Relaxed structures: NbW2S5Se

In a sheet of NbW2S5Se, every Nb atom was replaced by V, Sn or Ta. Each began in the structure of NbW2S5Se, and the atoms and the in-plane lattice relaxed within its symmetry.

A sheet of NbW2S5Se, relaxed in PBE (VASP):
9
Lattice="3.2731 0 0 -1.6365 8.5022 0 0 0 16.3026" pbc="T T F"
S 0 1.842 6.501
S 1.637 4.774 6.539
S 0 7.539 6.511
W 1.637 0.91 8.038
Nb 0 3.783 8.059
W 1.637 6.645 8.068
S 0 1.827 9.584
S 0 7.573 9.597
Se 1.637 4.765 9.812

A sheet of VW2S5Se, spin-polarized, relaxed in PBE (VASP):
9
Lattice="3.2081 0 0 -1.604 8.3733 0 0 0 16.2767" pbc="T T F"
S 0 1.892 6.503
S 0 7.42 6.467
S 1.604 4.625 6.596
W 1.604 0.906 8.015
V 0 3.724 8.045
W 1.604 6.537 8.051
S 0 1.87 9.541
S 0 7.46 9.603
Se 1.604 4.624 9.731

A sheet of SnW2S5Se, relaxed in PBE (VASP):
9
Lattice="3.3012 0 0 -1.6506 9.1797 0 0 0 16.3264" pbc="T T F"
S 0 1.766 6.519
S 0 8.145 6.5
S 1.651 5.442 6.551
Sn 0 4.025 8.033
W 1.651 0.792 8.055
W 1.651 7.303 8.08
S 0 1.762 9.578
S 0 8.176 9.637
Se 1.651 5.408 9.81

A sheet of TaW2S5Se, relaxed in PBE (VASP):
9
Lattice="3.274 0 0 -1.637 8.4984 0 0 0 16.3219" pbc="T T F"
S 0 1.846 6.504
S 1.637 4.764 6.542
S 0 7.537 6.514
W 1.637 0.909 8.042
Ta 0 3.778 8.063
W 1.637 6.648 8.073
S 0 1.828 9.589
S 0 7.572 9.602
Se 1.637 4.759 9.816

A sheet of VW2S5Se, held on the lattice of NbW2S5Se, spin-polarized, relaxed in PBE (VASP):
9
Lattice="3.2732 0 0 -1.6366 8.5024 0 0 0 16.3026" pbc="T T F"
S 0 1.913 6.537
S 0 7.536 6.508
S 1.637 4.7 6.638
W 1.637 0.923 8.034
V 0 3.778 8.06
W 1.637 6.641 8.068
S 0 1.895 9.54
S 0 7.575 9.597
Se 1.637 4.698 9.728
